CsRbO6Br2 (R3m)

This crystal was modelled from RbO3Br (R3m) by replacing 50% of the Rb by Cs in an ordered pattern.

r2SCAN: meta-GGA DFT (VASP), gave the structure
HSE06@PBE: hybrid DFT (GPAW), at the r2SCAN geometry
PBEsol: plane-wave DFT (Quantum ESPRESSO), relaxed for itself

Computing times, on virtual CPUs of a shared Intel Xeon server
Method | k-points | One run
r2SCAN (VASP) | 6×6×6 | not given
r2SCAN (GPAW) | 6×6×6 | 7.7 min on 8 CPUs
PBEsol (Quantum ESPRESSO) | 6×6×6 | not given
LAK (VASP) | 6×6×6 | not given
HSE06@PBE (GPAW) | 3×3×3 | 2.6 min on 4 CPUs
One run is the wall time to compute the 10-atom cell from scratch, at fixed geometry with those k-points, plus any analysis of its bands, orbitals and charges, which differs between methods.

The formation energy's elemental references include the Br2 molecule.

data_CsRbO6Br2
_symmetry_space_group_name_H-M 'R3m'
_symmetry_Int_Tables_number 160
_cell_length_a 6.367
_cell_length_b 6.367
_cell_length_c 16.293
_cell_angle_alpha 90
_cell_angle_beta 90
_cell_angle_gamma 120
loop_
_atom_site_label
_atom_site_fract_x
_atom_site_fract_y
_atom_site_fract_z
O1 0.276 0.138 0.1925
O2 0.5286 0.0571 0.0283
Br1 0 0 0.235
Br2 0 0 0.7374
Cs1 0 0 0.0021
Rb1 0 0 0.4989

Property | Method and value
Band gap (eV) | r2SCAN gives 4.40, HSE06@PBE gives 5.40, PBEsol gives 3.79
Formation energy (eV/atom) | r2SCAN gives −0.746, PBEsol gives −0.724
Volume per atom (Å³) | r2SCAN gives 19.06, PBEsol gives 18.80
Bulk modulus (GPa) | PBEsol gives 18
Harmonic-mean electron mass (m_e) | r2SCAN gives 0.838, PBEsol gives 0.824

In r2SCAN the gap is direct in this ordered cell; the valence edge is mainly O p; the conduction edge is mainly O p and Br p. In GPAW, r2SCAN gives a formation energy of −0.636 eV/atom. The machine-learned potential MACE-MPA-0 disagrees on the volume per atom, giving 21.42 Å³.

At 0 K, PBEsol finds no imaginary vibration at the zone centre. Its r2SCAN energy of mixing from RbO3Br and CsO3Br in the R3m structure is +5 meV/atom.